Computed properties of In3Al2As5 (Cm)

The starting structure is that of InAs (F-43m), with 2/5 of the In replaced by Al in one ordered arrangement.

The geometry is from PBE (VASP, 450 eV cutoff) under symmetry constraints. Values from the machine-learned potential MACE-MPA-0+D3(BJ) follow a separate relaxation.

Computing times, on virtual CPUs of a shared server
Method | k-points | One run
PBE (VASP) | 6×6×6 | 4.1 min on 2 CPUs
MACE-MPA-0+D3(BJ) | n/a | under 1 s on 1 CPU
One run is the wall time to compute the 10-atom cell from scratch, at fixed geometry with those k-points, plus any analysis of its bands, orbitals and charges, which differs between methods.

The crystal is monoclinic (Cm). Its primitive cell in extended XYZ format, in Å:
10
Lattice="0 -4.2417 0 -3.4481 -2.1208 -6.1174 6.9417 -2.1208 -6.1174" pbc="T T T"
Al 2.591 -2.121 -3.638
Al -0.849 -6.362 -6.175
As -3.328 -6.362 -6.134
As 3.402 -4.242 -4.724
As 0.111 -2.121 -3.87
As 3.512 -6.362 -8.502
As -0.149 -4.242 -7.353
In 2.624 -6.362 -10.998
In -0.774 -4.242 -2.526
In 2.536 -4.242 -7.254

Al has 4 As at 2.48 to 2.53 Å; In has 4 As at 2.65 to 2.69 Å.

Property | Method and value
Band gap (eV) | PBE gives 0.25
Formation energy (eV/atom) | PBE gives −0.327, MACE-MPA-0+D3(BJ) gives −0.262
Volume per atom (Å³) | PBE gives 26.96, MACE-MPA-0+D3(BJ) gives 26.03
Bulk modulus (GPa) | MACE-MPA-0+D3(BJ) gives 66

The PBE gap is so narrow that the bands may be crossed or inverted. The tight-binding model GFN1-xTB has no result, as it failed a test of convergence.

At 0 K, MACE-MPA-0+D3(BJ) finds no imaginary vibration in a supercell of 80 atoms.